Relaxed structures: Mg2CdZnO4

One point defect at a time was put into Mg2CdZnO4: O vacancy (next to 3 Cd and 1 Mg); Zn vacancy; Li interstitial. The perfect cell has 32 atoms. Its lattice was held, and the atoms relaxed.

A neutral O vacancy (next to 3 Cd and 1 Mg) in Mg2CdZnO4 (P3m1), 32-atom cell, relaxed in PBE (VASP):
{"group": "P3m1", "cell": {"a": 6.725, "c": 10.922}, "sites": [["Cd", "1b", "1/3", "2/3", 0.0056], ["Cd", "3d", 0.2875, 0.1437, 0.0002], ["Mg", "1a", 0, 0, 0.2689], ["Mg", "1a", 0, 0, 0.6762], ["Mg", "3d", 0.5001, 0.0002, 0.259], ["Mg", "3d", 0.5008, 0.0016, 0.7425], ["O", "1a", 0, 0, 0.4644], ["O", "1b", "1/3", "2/3", 0.211], ["O", "1b", "1/3", "2/3", 0.6898], ["O", "3d", 0.0043, 0.5021, 0.4441], ["O", "3d", 0.3314, 0.1657, 0.2169], ["O", "3d", 0.3379, 0.169, 0.6841], ["O", "3d", 0.506, 0.012, 0.9244], ["Zn", "1b", "1/3", "2/3", 0.5061], ["Zn", "3d", 0.3502, 0.1751, 0.4971]]}

A neutral Zn vacancy in Mg2CdZnO4 (P3m1), 32-atom cell, spin-polarized, relaxed in PBE (VASP):
{"group": "P3m1", "cell": {"a": 6.725, "c": 10.922}, "sites": [["Cd", "1a", 0, 0, 0.0032], ["Cd", "3d", 0.5001, 0.0003, 0.0054], ["Mg", "1c", "2/3", "1/3", 0.2619], ["Mg", "1c", "2/3", "1/3", 0.7349], ["Mg", "3d", 0.1666, 0.3331, 0.2628], ["Mg", "3d", 0.168, 0.3359, 0.7321], ["O", "1a", 0, 0, 0.21], ["O", "1a", 0, 0, 0.7049], ["O", "1c", "2/3", "1/3", 0.445], ["O", "1c", "2/3", "1/3", 0.916], ["O", "3d", 0.1678, 0.3355, 0.9149], ["O", "3d", 0.1828, 0.3656, 0.4433], ["O", "3d", 0.5006, 0.0013, 0.2095], ["O", "3d", 0.5008, 0.0016, 0.6843], ["Zn", "3d", 0.5006, 0.0013, 0.5025]]}

A neutral Li interstitial in Mg2CdZnO4 (P3m1), 32-atom cell, relaxed in PBE (VASP):
{"group": "P3m1", "cell": {"a": 6.725, "c": 10.922}, "sites": [["Cd", "1b", "1/3", "2/3", 0.9992], ["Cd", "3d", 0.3168, 0.1584, 0.0207], ["Li", "1c", "2/3", "1/3", 0.8744], ["Mg", "1a", 0, 0, 0.2744], ["Mg", "1a", 0, 0, 0.736], ["Mg", "3d", 0.0025, 0.5012, 0.2679], ["Mg", "3d", 0.0089, 0.5045, 0.7294], ["O", "1a", 0, 0, 0.4557], ["O", "1a", 0, 0, 0.9157], ["O", "1b", "1/3", "2/3", 0.2123], ["O", "1b", "1/3", "2/3", 0.6833], ["O", "3d", 0.0005, 0.5002, 0.4507], ["O", "3d", 0.3319, 0.166, 0.2242], ["O", "3d", 0.3372, 0.1686, 0.6879], ["O", "3d", 0.5092, 0.0184, 0.9142], ["Zn", "1b", "1/3", "2/3", 0.4992], ["Zn", "3d", 0.3348, 0.1674, 0.5042]]}
